Hf2Ta2Al3 (P6/mmm)

This crystal was built from Hf2Zr2Al3 (P6/mmm) by replacing Zr by Ta.

We optimised the atoms and lattice with plane-wave r2SCAN in our DFT code, keeping the symmetry. For comparison we relaxed it with the hybrid HSE06 (our DFT code).

Computing times, on virtual CPUs of a shared AMD EPYC server
Method | k-points | One run
r2SCAN (our DFT code) | 8×8×7 | 20 s on 1 CPU
SCAN (VASP) | 8×8×7 | not given
mBEEF (VASP) | 8×8×7 | not given
HSE06 (our DFT code) | 7×7×6 | 65 s on 4 CPUs
HISS (our DFT code) | 7×7×6 | 48 s on 4 CPUs
One run is the wall time to compute the 7-atom cell from scratch, at fixed geometry with those k-points, plus any analysis of its bands, orbitals and charges, which differs between methods.

The resistivity is only the part that phonons cause in a perfect, ordered crystal, by the Boltzmann equation with harmonic phonons and no thermal expansion. ABINIT's is scaled to our DFT code's PBEsol plasma energy. In tests, half of 74 compounds measured 1.1 to 2 times r2SCAN's value, or 1.2 to 2.1 times PBEsol's, in part from their defects. A quarter measured more, carbides often several times as much, and a few about a third less than was computed. Spin-orbit coupling is left out, and can matter with Hf or Ta: in tests with Ta, W, Re, Ir and Pt, leaving it out put the resistivity 4 to 36% low. The mean over directions is the inverse of the mean conductivity, and is near a polycrystal's value. HSE06 tends to make a metal's bands too wide and its moments too large, so a GGA is often nearer to measurement.

data_Hf2Ta2Al3
_symmetry_space_group_name_H-M 'P6/mmm'
_symmetry_Int_Tables_number 191
_cell_length_a 5.221
_cell_length_b 5.221
_cell_length_c 5.227
_cell_angle_alpha 90
_cell_angle_beta 90
_cell_angle_gamma 120
loop_
_atom_site_label
_atom_site_fract_x
_atom_site_fract_y
_atom_site_fract_z
Al1 0 0.5 0.5
Ta1 0.3333 0.6667 0
Hf1 0 0 0.2373

At 0 K, r2SCAN finds no imaginary vibration in a supercell of 56 atoms.

Method | Formation energy (eV/atom) | Volume per atom (Å³) | Resistivity from phonons at 300 K (mean over directions), in μΩ cm | Bulk modulus (GPa)
r2SCAN | −0.265 | 17.62 | 40.5 | n/a
HSE06 | −0.256 | 17.74 | n/a | 146

It has no band gap in r2SCAN, and the states at the Fermi level are mainly Ta d and Hf d. It has none in HSE06 or HISS either. In ABINIT, PBEsol gives a resistivity from phonons at 300 K (mean over directions) of 51.0 μΩ cm (while in our DFT code it gives 46.3 μΩ cm).